Crystal record: CsK2Fe2O4 (Cmcm)

The starting structure is that of K3Pt2O4 (Cmcm), with Pt replaced by Fe, and the K on one of its sites replaced by Cs.

Method
VASP relaxed the atoms and the lattice in PBE+U, with PBE PAW potentials (O, K_sv, Fe_pv, Cs_sv), a 520 eV cutoff, Gaussian smearing of 0.05 eV, U = 5.3 eV on Fe d and 4×4×2 k-points along the computed cell's own vectors. r2SCAN was run once at that geometry, with no U, from the same starting spins. The spins are collinear and spin–orbit coupling is left out, so no moment has an orbital part. An atom's moment is the part within a sphere round it, so the atoms' moments needn't add up to the cell's. In a test, such moments on V to Ni lay typically 0.2 to 0.4 μB from measured ordered moments. In a test, a search of spin orders like the one below ended with antiparallel spins for three in four known antiferromagnets, and with parallel ones for seven in eight ferromagnets.

Computing times, on virtual CPUs of a shared Intel Xeon server
Method | k-points | Work | Runs | Total CPU time
PBE+U (VASP) | 4×4×2 | 1 cell of 18 atoms, relaxed | 5 | 98 min
r2SCAN (VASP) | 4×4×2 | 1 cell of 18 atoms, fixed geometry | 1 | 58 min
A total includes any relaxation, mostly from another method's geometry, and further runs for band edges, spin states, other properties or references, whose cells and meshes can differ.

The PBE+U formation energy is against the pure elements, each relaxed by the same method but with no U on Fe. It includes the fitted corrections of Wang et al. (2021) that the Materials Project uses: −0.687 eV for each O and −2.256 eV for each Fe. In a test on known compounds, such values lay typically 0.05 eV per atom from measured enthalpies, and over 0.18 in one case of ten. It doesn't show whether the crystal is stable against other compounds.

Structure
The crystal is orthorhombic (Cmcm). Its 18-atom cell in fractional coordinates:
a, b, c = 5.792, 5.792, 11.285 Å; α, β, γ = 90°, 90°, 112.92°
O 0.8558 0.7402 0.1108
O 0.8558 0.7402 0.3892
O 0.2598 0.1442 0.1108
O 0.7402 0.8558 0.6108
O 0.1442 0.2598 0.8892
O 0.2598 0.1442 0.3892
O 0.1442 0.2598 0.6108
O 0.7402 0.8558 0.8892
K 0.3554 0.6446 0.4338
K 0.3554 0.6446 0.0662
K 0.6446 0.3554 0.5662
K 0.6446 0.3554 0.9338
Fe 0.0623 0.9377 0.25
Fe 0 0 0
Fe 0 0 0.5
Fe 0.9377 0.0623 0.75
Cs 0.2864 0.7136 0.75
Cs 0.7136 0.2864 0.25

Spin moments in μB, in the same order of atoms:
PBE+U: 0.04 0.04 0.04 0.04 0.04 0.04 0.04 0.04 0.00 0.00 0.00 0.00 3.72 3.03 3.03 3.72 −0.01 −0.01
r2SCAN: 0.13 0.13 0.13 0.13 0.13 0.13 0.13 0.13 0.00 0.00 0.00 0.00 3.62 2.79 2.79 3.62 −0.02 −0.02

Results
Net spin moment of the 18-atom cell: PBE+U gives 14.00 μB, r2SCAN gives 14.00 μB
Formation energy: PBE+U gives −1.567 eV/atom
Volume: PBE+U gives 19.37 Å³ per atom

In PBE+U the state given has parallel spins, and a gap at the computed k-points. Its spins started with sizes of 5 μB on Fe. The crystal was first relaxed from a start with parallel spins, and two other patterns of signs were then tried at that geometry. The first state is the one given. The nearest other had antiparallel spins that don't cancel, with a net moment of 6.00 μB for this cell, and lay within 1 meV per atom of Fe of it, above or below. So small a difference leaves the true order open. The relaxation kept the symmetry of the atoms and their starting spins. Any distortions of under 0.02 Å were then averaged out.